Relaxed structures: RuAs

Films of RuAs with (001) faces were cut to different thicknesses. Each has the bulk's composition, and bare surfaces. The in-plane lattice was held at the bulk's, and all atoms relaxed.

RuAs (Pnma), relaxed in r2SCAN (VASP):
{"group": "Pnma", "cell": {"a": 5.7, "b": 3.372, "c": 6.335}, "sites": [["As", "4c", 0.1959, 0.25, 0.4296], ["Ru", "4c", 0.0015, 0.75, 0.2049]]}

RuAs (Pnma), relaxed in PBEsol (GPAW):
{"group": "Pnma", "cell": {"a": 5.691, "b": 3.312, "c": 6.337}, "sites": [["As", "4c", 0.1956, 0.25, 0.4318], ["Ru", "4c", 0.0027, 0.25, 0.7972]]}

The (001) surface of RuAs (Pnma), 6.3 Å film, relaxed in r2SCAN (VASP):
8
Lattice="5.7 0 0 0 3.3712 0 0 0 18.4769" pbc="T T F"
As 4.525 2.528 6.506
Ru 2.963 0.843 7.546
Ru 0.012 0.843 7.923
As 1.625 2.528 8.781
As 4.075 0.843 9.696
Ru 5.688 2.528 10.554
Ru 2.737 2.528 10.931
As 1.175 0.843 11.971

The (001) surface of RuAs (Pnma), 6.3 Å film, relaxed in PBEsol (GPAW):
8
Lattice="5.6911 0 0 0 3.3116 0 0 0 18.4769" pbc="T T F"
As 4.528 2.484 6.495
Ru 2.927 0.828 7.504
Ru 0.021 0.828 7.925
As 1.657 2.484 8.817
As 4.034 0.828 9.66
Ru 5.67 2.484 10.552
Ru 2.764 2.484 10.973
As 1.163 0.828 11.982

The (001) surface of RuAs (Pnma), 9.5 Å film, relaxed in r2SCAN (VASP):
12
Lattice="5.7 0 0 0 3.3712 0 0 0 21.6467" pbc="T T F"
As 4.536 2.528 6.508
Ru 2.939 0.843 7.507
Ru 0.021 0.843 7.945
As 1.668 2.528 8.78
As 4.005 0.843 9.669
Ru 5.68 2.528 10.562
Ru 2.83 2.528 11.085
As 1.155 0.843 11.978
As 4.518 2.528 12.866
Ru 2.871 0.843 13.702
Ru 0.089 0.843 14.14
As 1.686 2.528 15.139

The (001) surface of RuAs (Pnma), 9.5 Å film, relaxed in PBEsol (GPAW):
12
Lattice="5.6911 0 0 0 3.3116 0 0 0 21.6467" pbc="T T F"
As 4.54 2.484 6.493
Ru 2.929 0.828 7.481
Ru 0.024 0.828 7.949
As 1.679 2.484 8.795
As 3.989 0.828 9.651
Ru 5.66 2.484 10.557
Ru 2.814 2.484 11.089
As 1.143 0.828 11.995
As 4.525 2.484 12.852
Ru 2.87 0.828 13.698
Ru 0.083 0.828 14.165
As 1.695 2.484 15.154

The (001) surface of RuAs (Pnma), 12.7 Å film, relaxed in r2SCAN (VASP):
16
Lattice="5.7 0 0 0 3.3712 0 0 0 24.8164" pbc="T T F"
As 4.539 2.528 6.522
Ru 2.95 0.843 7.506
Ru 0.04 0.843 7.951
As 1.69 2.528 8.791
As 4.01 0.843 9.674
Ru 5.695 2.528 10.545
Ru 2.844 2.528 11.099
As 1.127 0.843 11.96
As 4.573 2.528 12.857
Ru 2.856 0.843 13.717
Ru 0.005 0.843 14.272
As 1.689 2.528 15.143
As 4.01 0.843 16.025
Ru 5.66 2.528 16.865
Ru 2.75 2.528 17.31
As 1.161 0.843 18.294

The (001) surface of RuAs (Pnma), 12.7 Å film, relaxed in PBEsol (GPAW):
16
Lattice="5.6911 0 0 0 3.3116 0 0 0 24.8164" pbc="T T F"
As 4.535 2.484 6.502
Ru 2.923 0.828 7.479
Ru 0.027 0.828 7.951
As 1.686 2.484 8.798
As 3.982 0.828 9.651
Ru 5.663 2.484 10.536
Ru 2.82 2.484 11.107
As 1.121 0.828 11.976
As 4.57 2.484 12.84
Ru 2.871 0.828 13.709
Ru 0.028 0.828 14.28
As 1.709 2.484 15.165
As 4.005 0.828 16.018
Ru 5.664 2.484 16.865
Ru 2.768 2.484 17.337
As 1.156 0.828 18.314
